Relaxed structures: Cu3SbS4

The amount of Sn in Cu3SbS4 was varied, by putting it in place of one S atom in cells of 32, 16 and 8 atoms. In each cell the atoms and the lattice relaxed.

Cu3SbS4 (I-42m), relaxed in PBEsol (VASP):
{"group": "I-42m", "cell": {"a": 5.342, "c": 10.647}, "sites": [["Cu", "2a", 0, 0, 0], ["Cu", "4d", 0, 0.5, 0.25], ["S", "8i", 0.2336, 0.2336, 0.8664], ["Sb", "2b", 0, 0, 0.5]]}

Cu3SbS4 (I-42m), relaxed in mBEEF (VASP):
{"group": "I-42m", "cell": {"a": 5.381, "c": 10.839}, "sites": [["Cu", "2a", 0, 0, 0], ["Cu", "4d", 0, 0.5, 0.25], ["S", "8i", 0.241, 0.241, 0.8696], ["Sb", "2b", 0, 0, 0.5]]}

Sn substituting for S in Cu3SbS4 (I-42m), 6.25% Sn, relaxed in PBEsol (VASP):
32
Lattice="5.3202 5.4068 0.0554 -5.3021 5.3901 0.069 -0.0212 -5.2747 10.6647" pbc="T T T"
Sb -2.535 8.117 0.197
S -3.859 4.069 1.414
S 1.314 4.241 1.407
S -1.028 1.297 1.468
S -1.067 6.621 1.58
Cu 2.863 5.374 2.643
Cu 0.239 2.712 2.682
Cu -2.473 5.297 2.742
Cu 0.226 8.069 2.743
S 1.557 1.338 3.923
S 4.044 3.882 3.907
S 1.638 6.766 3.95
S -1.196 3.887 3.973
Cu -2.752 2.904 5.171
Sb -0.093 0.085 5.264
Cu 2.702 2.722 5.34
Sb -0.033 5.592 5.389
S 1.32 -1.407 6.613
S 1.473 4.145 6.724
S 3.815 1.539 6.902
Sn -1.623 1.66 7.308
Cu 2.33 0.2 7.879
Cu -0.111 -2.542 7.985
Cu 0.156 3.465 8.4
Cu -3.077 -0.223 8.511
S 0.496 1.259 8.735
S -1.357 -1.318 9.432
S -4.116 1.531 9.371
S -1.482 4.559 9.367
Cu -5.212 0.042 10.714
Cu -0.066 0.127 10.664
Sb 2.532 2.455 10.723

Sn substituting for S in Cu3SbS4 (I-42m), 12.5% Sn, relaxed in PBEsol (VASP):
16
Lattice="-2.678 2.6173 -5.4329 2.9356 -2.4834 -5.4978 -5.5377 -5.0426 0.1907" pbc="T T T"
Sn 1.095 -0.87 -8.976
Cu -5.281 -2.541 -8.151
Cu -0.446 -2.804 -7.775
Cu -2.19 -4.904 -7.504
S -3.966 -3.821 -6.804
S -1.54 -1.139 -6.783
Cu -2.716 -7.074 -5.745
Cu -2.563 -2.637 -5.362
Sb -5.013 0.234 -5.252
Sb -5.517 -4.864 -5.125
S 1.581 -1.364 -4.232
S -1.255 -3.877 -3.99
S -4.151 -1.704 -3.895
Cu 0.029 -2.41 -2.882
S -1.138 -0.586 -2.143
S -3.751 -3.961 -1.157

Sn substituting for S in Cu3SbS4 (I-42m), 25% Sn, relaxed in PBEsol (VASP):
8
Lattice="-0.2574 5.3324 0.003 5.3324 -0.2574 -0.003 2.5409 2.5342 -5.763" pbc="T T T"
Sb 5.09 5.06 -5.753
S 6.651 3.499 -4.379
Sn 3.421 6.73 -4.072
Cu 5.501 2.605 -2.691
Cu 2.213 4.906 -2.688
S 1.239 1.179 -1.638
S 3.896 3.836 -1.638
Cu 4.99 5.16 -0.192

Sn substituting for S in Cu3SbS4 (I-42m), 25% Sn, relaxed in r2SCAN (VASP):
8
Lattice="-0.2623 5.4038 0.0065 5.4038 -0.2623 -0.0065 2.5777 2.5638 -5.7639" pbc="T T T"
Sb 5.174 5.109 -5.759
S 6.724 3.559 -4.375
Sn 3.494 6.789 -4.106
Cu 5.544 2.621 -2.704
Cu 2.258 5.001 -2.698
S 1.261 1.21 -1.62
S 3.932 3.88 -1.62
Cu 5.06 5.223 -0.174
